Relaxed structures: ZrMoSe3Te

Biaxial strain was applied to ZrMoSe3Te in the (0001) plane. Positive strain is tensile. Indices refer to the conventional cell of the ordered crystal (P3m1). The atoms and the rest of the lattice relaxed, so that the only stress is the imposed one.

ZrMoSe3Te (P3m1), -1% biaxial strain in the (0001) plane, relaxed in r2SCAN+rVV10 (our DFT code):
{"group": "P3m1", "cell": {"a": 3.482, "c": 13.535}, "sites": [["Mo", "1a", 0, 0, 0.7437], ["Se", "1a", 0, 0, 0.3909], ["Se", "1c", "2/3", "1/3", 0.6254], ["Se", "1c", "2/3", "1/3", 0.8622], ["Te", "1a", 0, 0, 0.1111], ["Zr", "1c", "2/3", "1/3", 0.2667]]}

ZrMoSe3Te (P3m1), -1% biaxial strain in the (0001) plane, relaxed in rVV10 (our DFT code):
{"group": "P3m1", "cell": {"a": 3.515, "c": 13.62}, "sites": [["Mo", "1a", 0, 0, 0.7433], ["Se", "1a", 0, 0, 0.3935], ["Se", "1c", "2/3", "1/3", 0.6232], ["Se", "1c", "2/3", "1/3", 0.8635], ["Te", "1a", 0, 0, 0.1087], ["Zr", "1c", "2/3", "1/3", 0.2677]]}

ZrMoSe3Te (P3m1), -1% biaxial strain in the (0001) plane, relaxed in LDA (CP2K):
{"group": "P3m1", "cell": {"a": 3.4, "c": 13.354}, "sites": [["Mo", "1a", 0, 0, 0.7426], ["Se", "1a", 0, 0, 0.396], ["Se", "1c", "2/3", "1/3", 0.6219], ["Se", "1c", "2/3", "1/3", 0.8633], ["Te", "1a", 0, 0, 0.1073], ["Zr", "1c", "2/3", "1/3", 0.2689]]}

ZrMoSe3Te (P3m1), -0.5% biaxial strain in the (0001) plane, relaxed in r2SCAN+rVV10 (our DFT code):
{"group": "P3m1", "cell": {"a": 3.499, "c": 13.501}, "sites": [["Mo", "1a", 0, 0, 0.7438], ["Se", "1a", 0, 0, 0.3904], ["Se", "1c", "2/3", "1/3", 0.6256], ["Se", "1c", "2/3", "1/3", 0.8622], ["Te", "1a", 0, 0, 0.1115], ["Zr", "1c", "2/3", "1/3", 0.2665]]}

ZrMoSe3Te (P3m1), -0.5% biaxial strain in the (0001) plane, relaxed in rVV10 (our DFT code):
{"group": "P3m1", "cell": {"a": 3.533, "c": 13.579}, "sites": [["Mo", "1a", 0, 0, 0.7435], ["Se", "1a", 0, 0, 0.393], ["Se", "1c", "2/3", "1/3", 0.6234], ["Se", "1c", "2/3", "1/3", 0.8637], ["Te", "1a", 0, 0, 0.1091], ["Zr", "1c", "2/3", "1/3", 0.2674]]}

ZrMoSe3Te (P3m1), -0.5% biaxial strain in the (0001) plane, relaxed in LDA (CP2K):
{"group": "P3m1", "cell": {"a": 3.417, "c": 13.317}, "sites": [["Mo", "1a", 0, 0, 0.7428], ["Se", "1a", 0, 0, 0.3953], ["Se", "1c", "2/3", "1/3", 0.6222], ["Se", "1c", "2/3", "1/3", 0.8635], ["Te", "1a", 0, 0, 0.1077], ["Zr", "1c", "2/3", "1/3", 0.2685]]}

ZrMoSe3Te (P3m1), +0.5% biaxial strain in the (0001) plane, relaxed in r2SCAN+rVV10 (our DFT code):
{"group": "P3m1", "cell": {"a": 3.534, "c": 13.419}, "sites": [["Mo", "1a", 0, 0, 0.7441], ["Se", "1a", 0, 0, 0.3893], ["Se", "1c", "2/3", "1/3", 0.6258], ["Se", "1c", "2/3", "1/3", 0.8626], ["Te", "1a", 0, 0, 0.1123], ["Zr", "1c", "2/3", "1/3", 0.2658]]}

ZrMoSe3Te (P3m1), +0.5% biaxial strain in the (0001) plane, relaxed in rVV10 (our DFT code):
{"group": "P3m1", "cell": {"a": 3.568, "c": 13.497}, "sites": [["Mo", "1a", 0, 0, 0.7437], ["Se", "1a", 0, 0, 0.3921], ["Se", "1c", "2/3", "1/3", 0.6236], ["Se", "1c", "2/3", "1/3", 0.8639], ["Te", "1a", 0, 0, 0.1098], ["Zr", "1c", "2/3", "1/3", 0.2669]]}

ZrMoSe3Te (P3m1), +0.5% biaxial strain in the (0001) plane, relaxed in LDA (CP2K):
{"group": "P3m1", "cell": {"a": 3.451, "c": 13.244}, "sites": [["Mo", "1a", 0, 0, 0.7432], ["Se", "1a", 0, 0, 0.3939], ["Se", "1c", "2/3", "1/3", 0.6228], ["Se", "1c", "2/3", "1/3", 0.8638], ["Te", "1a", 0, 0, 0.1085], ["Zr", "1c", "2/3", "1/3", 0.2678]]}

ZrMoSe3Te (P3m1), +1% biaxial strain in the (0001) plane, relaxed in r2SCAN+rVV10 (our DFT code):
{"group": "P3m1", "cell": {"a": 3.552, "c": 13.377}, "sites": [["Mo", "1a", 0, 0, 0.7442], ["Se", "1a", 0, 0, 0.3889], ["Se", "1c", "2/3", "1/3", 0.626], ["Se", "1c", "2/3", "1/3", 0.8627], ["Te", "1a", 0, 0, 0.1127], ["Zr", "1c", "2/3", "1/3", 0.2655]]}

ZrMoSe3Te (P3m1), +1% biaxial strain in the (0001) plane, relaxed in rVV10 (our DFT code):
{"group": "P3m1", "cell": {"a": 3.586, "c": 13.45}, "sites": [["Mo", "1a", 0, 0, 0.7438], ["Se", "1a", 0, 0, 0.3916], ["Se", "1c", "2/3", "1/3", 0.6237], ["Se", "1c", "2/3", "1/3", 0.8641], ["Te", "1a", 0, 0, 0.1101], ["Zr", "1c", "2/3", "1/3", 0.2667]]}

ZrMoSe3Te (P3m1), +1% biaxial strain in the (0001) plane, relaxed in LDA (CP2K):
{"group": "P3m1", "cell": {"a": 3.468, "c": 13.207}, "sites": [["Mo", "1a", 0, 0, 0.7434], ["Se", "1a", 0, 0, 0.3933], ["Se", "1c", "2/3", "1/3", 0.623], ["Se", "1c", "2/3", "1/3", 0.8639], ["Te", "1a", 0, 0, 0.1088], ["Zr", "1c", "2/3", "1/3", 0.2675]]}

ZrMoSe3Te (P3m1), +1% biaxial strain in the (0001) plane, other dimensions held, relaxed in r2SCAN+rVV10 (our DFT code):
{"group": "P3m1", "cell": {"a": 3.552, "c": 13.461}, "sites": [["Mo", "1a", 0, 0, 0.7443], ["Se", "1a", 0, 0, 0.3882], ["Se", "1c", "2/3", "1/3", 0.6266], ["Se", "1c", "2/3", "1/3", 0.862], ["Te", "1a", 0, 0, 0.1134], ["Zr", "1c", "2/3", "1/3", 0.2655]]}

ZrMoSe3Te (P3m1), +1% biaxial strain in the (0001) plane, other dimensions held, relaxed in rVV10 (our DFT code):
{"group": "P3m1", "cell": {"a": 3.586, "c": 13.535}, "sites": [["Mo", "1a", 0, 0, 0.7438], ["Se", "1a", 0, 0, 0.3909], ["Se", "1c", "2/3", "1/3", 0.6244], ["Se", "1c", "2/3", "1/3", 0.8634], ["Te", "1a", 0, 0, 0.1108], ["Zr", "1c", "2/3", "1/3", 0.2666]]}

ZrMoSe3Te (P3m1), +1% biaxial strain in the (0001) plane, other dimensions held, relaxed in LDA (CP2K):
{"group": "P3m1", "cell": {"a": 3.468, "c": 13.279}, "sites": [["Mo", "1a", 0, 0, 0.7434], ["Se", "1a", 0, 0, 0.3927], ["Se", "1c", "2/3", "1/3", 0.6236], ["Se", "1c", "2/3", "1/3", 0.8633], ["Te", "1a", 0, 0, 0.1095], ["Zr", "1c", "2/3", "1/3", 0.2675]]}
